Relaxed structures: Mn3PdN

In Mn3PdN, the spins of the Mn atoms were started parallel, alternating in sign from one plane of Mn to the next, or absent. The atoms, the lattice and the sizes of the moments relaxed in each state.

Mn3PdN (Pm-3m), spins ferromagnetic, relaxed in PBE (GPAW):
{"group": "Pm-3m", "cell": {"a": 3.938}, "sites": [["Mn", "3c", 0, 0.5, 0.5], ["N", "1b", 0.5, 0.5, 0.5], ["Pd", "1a", 0, 0, 0]]}

Mn3PdN (started in Pm-3m), spins alternating (111) planes, relaxed in PBE (GPAW) (doubtful):
{"group": "R-3m", "cell": {"a": 5.532, "c": 6.715}, "sites": [["Mn", "9e", 0, 0.5, 0], ["N", "3b", 0, 0, 0.5], ["Pd", "3a", 0, 0, 0]]}

Mn3PdN (Pm-3m), no spin, relaxed in PBE (GPAW):
{"group": "Pm-3m", "cell": {"a": 3.783}, "sites": [["Mn", "3c", 0, 0.5, 0.5], ["N", "1b", 0.5, 0.5, 0.5], ["Pd", "1a", 0, 0, 0]]}
